Relaxed structures: PtSeTe

Hydrostatic pressure was applied to PtSeTe. The atoms and the lattice relaxed at each pressure.

PtSeTe (P3m1), relaxed in rVV10 (Quantum ESPRESSO):
{"group": "P3m1", "cell": {"a": 3.997, "c": 5.188}, "sites": [["Pt", "1c", "2/3", "1/3", 0.01], ["Se", "1b", "1/3", "2/3", 0.2567], ["Te", "1a", 0, 0, 0.7333]]}

PtSeTe (P3m1), relaxed in vdW-DF2 (SIESTA) (doubtful: it relaxed to a cell whose proportions differ from the given one's by over 8%):
{"group": "P3m1", "cell": {"a": 4.054, "c": 5.689}, "sites": [["Pt", "1c", "2/3", "1/3", 0.0082], ["Se", "1b", "1/3", "2/3", 0.2459], ["Te", "1a", 0, 0, 0.7459]]}

PtSeTe (P3m1), at 0.5 GPa, relaxed in PBE+D3(BJ) (VASP):
{"group": "P3m1", "cell": {"a": 3.919, "c": 4.878}, "sites": [["Pt", "1c", "2/3", "1/3", 0.0093], ["Se", "1b", "1/3", "2/3", 0.2653], ["Te", "1a", 0, 0, 0.7253]]}

PtSeTe (P3m1), at 0.5 GPa, relaxed in rVV10 (Quantum ESPRESSO):
{"group": "P3m1", "cell": {"a": 3.993, "c": 5.153}, "sites": [["Pt", "1c", "2/3", "1/3", 0.0102], ["Se", "1b", "1/3", "2/3", 0.2582], ["Te", "1a", 0, 0, 0.7317]]}

PtSeTe (P3m1), at 0.5 GPa, relaxed in r2SCAN+rVV10 (VASP):
{"group": "P3m1", "cell": {"a": 3.907, "c": 5.096}, "sites": [["Pt", "1c", "2/3", "1/3", 0.0081], ["Se", "1b", "1/3", "2/3", 0.256], ["Te", "1a", 0, 0, 0.7359]]}

PtSeTe (P3m1), at 0.5 GPa, relaxed in vdW-DF2 (SIESTA) (doubtful: it relaxed to a cell whose proportions differ from the given one's by over 8%):
{"group": "P3m1", "cell": {"a": 4.048, "c": 5.633}, "sites": [["Pt", "1c", "2/3", "1/3", 0.0083], ["Se", "1b", "1/3", "2/3", 0.2481], ["Te", "1a", 0, 0, 0.7436]]}

PtSeTe (P3m1), at 1 GPa, relaxed in PBE+D3(BJ) (VASP):
{"group": "P3m1", "cell": {"a": 3.915, "c": 4.857}, "sites": [["Pt", "1c", "2/3", "1/3", 0.0094], ["Se", "1b", "1/3", "2/3", 0.2663], ["Te", "1a", 0, 0, 0.7243]]}

PtSeTe (P3m1), at 1 GPa, relaxed in rVV10 (Quantum ESPRESSO):
{"group": "P3m1", "cell": {"a": 3.988, "c": 5.121}, "sites": [["Pt", "1c", "2/3", "1/3", 0.0103], ["Se", "1b", "1/3", "2/3", 0.2595], ["Te", "1a", 0, 0, 0.7302]]}

PtSeTe (P3m1), at 1 GPa, relaxed in r2SCAN+rVV10 (VASP):
{"group": "P3m1", "cell": {"a": 3.905, "c": 5.052}, "sites": [["Pt", "1c", "2/3", "1/3", 0.0082], ["Se", "1b", "1/3", "2/3", 0.2579], ["Te", "1a", 0, 0, 0.7339]]}

PtSeTe (P3m1), at 1 GPa, relaxed in vdW-DF2 (SIESTA) (doubtful: it relaxed to a cell whose proportions differ from the given one's by over 8%):
{"group": "P3m1", "cell": {"a": 4.038, "c": 5.6}, "sites": [["Pt", "1c", "2/3", "1/3", 0.0083], ["Se", "1b", "1/3", "2/3", 0.2499], ["Te", "1a", 0, 0, 0.7418]]}

PtSeTe (P3m1), at 1.5 GPa, relaxed in PBE+D3(BJ) (VASP):
{"group": "P3m1", "cell": {"a": 3.911, "c": 4.837}, "sites": [["Pt", "1c", "2/3", "1/3", 0.0095], ["Se", "1b", "1/3", "2/3", 0.2671], ["Te", "1a", 0, 0, 0.7234]]}

PtSeTe (P3m1), at 1.5 GPa, relaxed in rVV10 (Quantum ESPRESSO):
{"group": "P3m1", "cell": {"a": 3.984, "c": 5.091}, "sites": [["Pt", "1c", "2/3", "1/3", 0.0104], ["Se", "1b", "1/3", "2/3", 0.2608], ["Te", "1a", 0, 0, 0.7288]]}

PtSeTe (P3m1), at 1.5 GPa, relaxed in r2SCAN+rVV10 (VASP):
{"group": "P3m1", "cell": {"a": 3.902, "c": 5.016}, "sites": [["Pt", "1c", "2/3", "1/3", 0.0083], ["Se", "1b", "1/3", "2/3", 0.2596], ["Te", "1a", 0, 0, 0.7321]]}

PtSeTe (P3m1), at 1.5 GPa, relaxed in vdW-DF2 (SIESTA) (doubtful: it relaxed to a cell whose proportions differ from the given one's by over 8%):
{"group": "P3m1", "cell": {"a": 4.032, "c": 5.545}, "sites": [["Pt", "1c", "2/3", "1/3", 0.0084], ["Se", "1b", "1/3", "2/3", 0.2521], ["Te", "1a", 0, 0, 0.7395]]}

PtSeTe (P3m1), at 2 GPa, relaxed in PBE+D3(BJ) (VASP):
{"group": "P3m1", "cell": {"a": 3.907, "c": 4.819}, "sites": [["Pt", "1c", "2/3", "1/3", 0.0097], ["Se", "1b", "1/3", "2/3", 0.2679], ["Te", "1a", 0, 0, 0.7225]]}

PtSeTe (P3m1), at 2 GPa, relaxed in rVV10 (Quantum ESPRESSO):
{"group": "P3m1", "cell": {"a": 3.979, "c": 5.065}, "sites": [["Pt", "1c", "2/3", "1/3", 0.0105], ["Se", "1b", "1/3", "2/3", 0.2619], ["Te", "1a", 0, 0, 0.7276]]}

PtSeTe (P3m1), at 2 GPa, relaxed in r2SCAN+rVV10 (VASP):
{"group": "P3m1", "cell": {"a": 3.899, "c": 4.984}, "sites": [["Pt", "1c", "2/3", "1/3", 0.0084], ["Se", "1b", "1/3", "2/3", 0.2609], ["Te", "1a", 0, 0, 0.7307]]}

PtSeTe (P3m1), at 2 GPa, relaxed in vdW-DF2 (SIESTA) (doubtful: it relaxed to a cell whose proportions differ from the given one's by over 8%):
{"group": "P3m1", "cell": {"a": 4.027, "c": 5.511}, "sites": [["Pt", "1c", "2/3", "1/3", 0.0084], ["Se", "1b", "1/3", "2/3", 0.2536], ["Te", "1a", 0, 0, 0.738]]}
